Relaxed structures: MgZr6Al

In MgZr6Al, every Mg atom was replaced by Ag or In. Each began in the structure of MgZr6Al, and the atoms and the lattice relaxed within its symmetry.

MgZr6Al (P4/mmm), relaxed in LDA (VASP):
{"group": "P4/mmm", "cell": {"a": 4.343, "c": 8.647}, "sites": [["Al", "1b", 0, 0, 0.5], ["Mg", "1a", 0, 0, 0], ["Zr", "1c", 0.5, 0.5, 0], ["Zr", "1d", 0.5, 0.5, 0.5], ["Zr", "4i", 0, 0.5, 0.2567]]}

AgZr6Al (P4/mmm), relaxed in BEEF-vdW (VASP):
{"group": "P4/mmm", "cell": {"a": 4.406, "c": 8.799}, "sites": [["Ag", "1a", 0, 0, 0], ["Al", "1b", 0, 0, 0.5], ["Zr", "1c", 0.5, 0.5, 0], ["Zr", "1d", 0.5, 0.5, 0.5], ["Zr", "4i", 0, 0.5, 0.2549]]}

AgZr6Al (P4/mmm), relaxed in r2SCAN (our DFT code):
{"group": "P4/mmm", "cell": {"a": 4.386, "c": 8.781}, "sites": [["Ag", "1a", 0, 0, 0], ["Al", "1b", 0, 0, 0.5], ["Zr", "1c", 0.5, 0.5, 0], ["Zr", "1d", 0.5, 0.5, 0.5], ["Zr", "4i", 0, 0.5, 0.254]]}

AgZr6Al (P4/mmm), relaxed in HSE06 (our DFT code):
{"group": "P4/mmm", "cell": {"a": 4.392, "c": 8.761}, "sites": [["Ag", "1a", 0, 0, 0], ["Al", "1b", 0, 0, 0.5], ["Zr", "1c", 0.5, 0.5, 0], ["Zr", "1d", 0.5, 0.5, 0.5], ["Zr", "4i", 0, 0.5, 0.2546]]}

InZr6Al (P4/mmm), relaxed in LDA (VASP):
{"group": "P4/mmm", "cell": {"a": 4.333, "c": 8.672}, "sites": [["Al", "1b", 0, 0, 0.5], ["In", "1a", 0, 0, 0], ["Zr", "1c", 0.5, 0.5, 0], ["Zr", "1d", 0.5, 0.5, 0.5], ["Zr", "4i", 0, 0.5, 0.2559]]}

InZr6Al (P4/mmm), relaxed in BEEF-vdW (VASP):
{"group": "P4/mmm", "cell": {"a": 4.433, "c": 8.867}, "sites": [["Al", "1b", 0, 0, 0.5], ["In", "1a", 0, 0, 0], ["Zr", "1c", 0.5, 0.5, 0], ["Zr", "1d", 0.5, 0.5, 0.5], ["Zr", "4i", 0, 0.5, 0.2571]]}

InZr6Al (P4/mmm), relaxed in HSE06 (our DFT code):
{"group": "P4/mmm", "cell": {"a": 4.415, "c": 8.831}, "sites": [["Al", "1b", 0, 0, 0.5], ["In", "1a", 0, 0, 0], ["Zr", "1c", 0.5, 0.5, 0], ["Zr", "1d", 0.5, 0.5, 0.5], ["Zr", "4i", 0, 0.5, 0.2566]]}

AgZr6Al (P4/mmm), held on the lattice of MgZr6Al, relaxed in PBEsol (our DFT code):
{"group": "P4/mmm", "cell": {"a": 4.381, "c": 8.724}, "sites": [["Ag", "1a", 0, 0, 0], ["Al", "1b", 0, 0, 0.5], ["Zr", "1c", 0.5, 0.5, 0], ["Zr", "1d", 0.5, 0.5, 0.5], ["Zr", "4i", 0, 0.5, 0.2532]]}

AgZr6Al (P4/mmm), held on the lattice of MgZr6Al, relaxed in BEEF-vdW (VASP):
{"group": "P4/mmm", "cell": {"a": 4.439, "c": 8.845}, "sites": [["Ag", "1a", 0, 0, 0], ["Al", "1b", 0, 0, 0.5], ["Zr", "1c", 0.5, 0.5, 0], ["Zr", "1d", 0.5, 0.5, 0.5], ["Zr", "4i", 0, 0.5, 0.255]]}

AgZr6Al (P4/mmm), held on the lattice of MgZr6Al, relaxed in r2SCAN (our DFT code):
{"group": "P4/mmm", "cell": {"a": 4.433, "c": 8.832}, "sites": [["Ag", "1a", 0, 0, 0], ["Al", "1b", 0, 0, 0.5], ["Zr", "1c", 0.5, 0.5, 0], ["Zr", "1d", 0.5, 0.5, 0.5], ["Zr", "4i", 0, 0.5, 0.254]]}

AgZr6Al (P4/mmm), held on the lattice of MgZr6Al, relaxed in HSE06 (our DFT code):
{"group": "P4/mmm", "cell": {"a": 4.426, "c": 8.818}, "sites": [["Ag", "1a", 0, 0, 0], ["Al", "1b", 0, 0, 0.5], ["Zr", "1c", 0.5, 0.5, 0], ["Zr", "1d", 0.5, 0.5, 0.5], ["Zr", "4i", 0, 0.5, 0.2547]]}
